Relaxed structures: GaAl2B2As5

In GaAl2B2As5, every As atom was replaced by N, P or Sb. Each began in the structure of GaAl2B2As5, and the atoms and the lattice relaxed within its symmetry.

GaAl2B2As5 (Imm2), relaxed in LDA (CP2K):
{"group": "Imm2", "cell": {"a": 3.686, "b": 3.694, "c": 26.981}, "sites": [["Al", "2a", 0, 0, 0.0004], ["Al", "2a", 0, 0, 0.3892], ["As", "2b", 0, 0.5, 0.0558], ["As", "2b", 0, 0.5, 0.2497], ["As", "2b", 0, 0.5, 0.4446], ["As", "2b", 0, 0.5, 0.6669], ["As", "2b", 0, 0.5, 0.8327], ["B", "2a", 0, 0, 0.2082], ["B", "2a", 0, 0, 0.7912], ["Ga", "2a", 0, 0, 0.6111]]}

GaAl2B2N5 (Imm2), relaxed in PBEsol (our DFT code):
{"group": "Imm2", "cell": {"a": 2.855, "b": 2.861, "c": 21.113}, "sites": [["Al", "2b", 0, 0.5, 0.3874], ["Al", "2b", 0, 0.5, 0.9983], ["B", "2b", 0, 0.5, 0.2106], ["B", "2b", 0, 0.5, 0.7916], ["Ga", "2b", 0, 0.5, 0.6122], ["N", "2a", 0, 0, 0.0532], ["N", "2a", 0, 0, 0.251], ["N", "2a", 0, 0, 0.4427], ["N", "2a", 0, 0, 0.6715], ["N", "2a", 0, 0, 0.8314]]}

GaAl2B2N5 (Imm2), relaxed in LDA (CP2K):
{"group": "Imm2", "cell": {"a": 2.834, "b": 2.841, "c": 20.935}, "sites": [["Al", "2b", 0, 0.5, 0.3877], ["Al", "2b", 0, 0.5, 0.9979], ["B", "2b", 0, 0.5, 0.2107], ["B", "2b", 0, 0.5, 0.7921], ["Ga", "2b", 0, 0.5, 0.6117], ["N", "2a", 0, 0, 0.0523], ["N", "2a", 0, 0, 0.2513], ["N", "2a", 0, 0, 0.4426], ["N", "2a", 0, 0, 0.6715], ["N", "2a", 0, 0, 0.8321]]}

GaAl2B2P5 (Imm2), relaxed in PBEsol (our DFT code):
{"group": "Imm2", "cell": {"a": 3.542, "b": 3.551, "c": 26.213}, "sites": [["Al", "2a", 0, 0, 0.0007], ["Al", "2a", 0, 0, 0.3882], ["B", "2a", 0, 0, 0.2087], ["B", "2a", 0, 0, 0.7903], ["Ga", "2a", 0, 0, 0.6123], ["P", "2b", 0, 0.5, 0.0569], ["P", "2b", 0, 0.5, 0.2495], ["P", "2b", 0, 0.5, 0.4443], ["P", "2b", 0, 0.5, 0.6683], ["P", "2b", 0, 0.5, 0.8308]]}

GaAl2B2P5 (Imm2), relaxed in LDA (CP2K):
{"group": "Imm2", "cell": {"a": 3.521, "b": 3.53, "c": 25.997}, "sites": [["Al", "2b", 0, 0.5, 0.0006], ["Al", "2b", 0, 0.5, 0.3885], ["B", "2b", 0, 0.5, 0.2086], ["B", "2b", 0, 0.5, 0.7906], ["Ga", "2b", 0, 0.5, 0.612], ["P", "2a", 0, 0, 0.0565], ["P", "2a", 0, 0, 0.2496], ["P", "2a", 0, 0, 0.4444], ["P", "2a", 0, 0, 0.6681], ["P", "2a", 0, 0, 0.8313]]}

GaAl2B2Sb5 (Imm2), relaxed in PBEsol (our DFT code):
{"group": "Imm2", "cell": {"a": 4.052, "b": 4.055, "c": 29.329}, "sites": [["Al", "2a", 0, 0, 0.0008], ["Al", "2a", 0, 0, 0.3891], ["B", "2a", 0, 0, 0.2083], ["B", "2a", 0, 0, 0.7905], ["Ga", "2a", 0, 0, 0.6114], ["Sb", "2b", 0, 0.5, 0.0567], ["Sb", "2b", 0, 0.5, 0.2495], ["Sb", "2b", 0, 0.5, 0.4448], ["Sb", "2b", 0, 0.5, 0.6665], ["Sb", "2b", 0, 0.5, 0.8325]]}

GaAl2B2Sb5 (Imm2), relaxed in LDA (CP2K):
{"group": "Imm2", "cell": {"a": 4.021, "b": 4.027, "c": 29.075}, "sites": [["Al", "2b", 0, 0.5, 0.0007], ["Al", "2b", 0, 0.5, 0.3895], ["B", "2b", 0, 0.5, 0.208], ["B", "2b", 0, 0.5, 0.791], ["Ga", "2b", 0, 0.5, 0.6109], ["Sb", "2a", 0, 0, 0.0562], ["Sb", "2a", 0, 0, 0.2495], ["Sb", "2a", 0, 0, 0.445], ["Sb", "2a", 0, 0, 0.6658], ["Sb", "2a", 0, 0, 0.8333]]}

GaAl2B2P5 (Imm2), held on the lattice of GaAl2B2As5, relaxed in r2SCAN (our DFT code):
{"group": "Imm2", "cell": {"a": 3.724, "b": 3.732, "c": 27.237}, "sites": [["Al", "2b", 0, 0.5, 0.0005], ["Al", "2b", 0, 0.5, 0.3894], ["B", "2b", 0, 0.5, 0.208], ["B", "2b", 0, 0.5, 0.7913], ["Ga", "2b", 0, 0.5, 0.6109], ["P", "2a", 0, 0, 0.0558], ["P", "2a", 0, 0, 0.2497], ["P", "2a", 0, 0, 0.4448], ["P", "2a", 0, 0, 0.6665], ["P", "2a", 0, 0, 0.8331]]}

GaAl2B2P5 (Imm2), held on the lattice of GaAl2B2As5, relaxed in PBEsol (our DFT code):
{"group": "Imm2", "cell": {"a": 3.71, "b": 3.718, "c": 27.218}, "sites": [["Al", "2a", 0, 0, 0.0006], ["Al", "2a", 0, 0, 0.3888], ["B", "2a", 0, 0, 0.2084], ["B", "2a", 0, 0, 0.7908], ["Ga", "2a", 0, 0, 0.6116], ["P", "2b", 0, 0.5, 0.0563], ["P", "2b", 0, 0.5, 0.2496], ["P", "2b", 0, 0.5, 0.4445], ["P", "2b", 0, 0.5, 0.6674], ["P", "2b", 0, 0.5, 0.8319]]}

GaAl2B2P5 (Imm2), held on the lattice of GaAl2B2As5, relaxed in LDA (CP2K):
{"group": "Imm2", "cell": {"a": 3.686, "b": 3.694, "c": 26.983}, "sites": [["Al", "2a", 0, 0, 0.0006], ["Al", "2a", 0, 0, 0.389], ["B", "2a", 0, 0, 0.2082], ["B", "2a", 0, 0, 0.791], ["Ga", "2a", 0, 0, 0.6114], ["P", "2b", 0, 0.5, 0.0561], ["P", "2b", 0, 0.5, 0.2496], ["P", "2b", 0, 0.5, 0.4446], ["P", "2b", 0, 0.5, 0.6671], ["P", "2b", 0, 0.5, 0.8323]]}
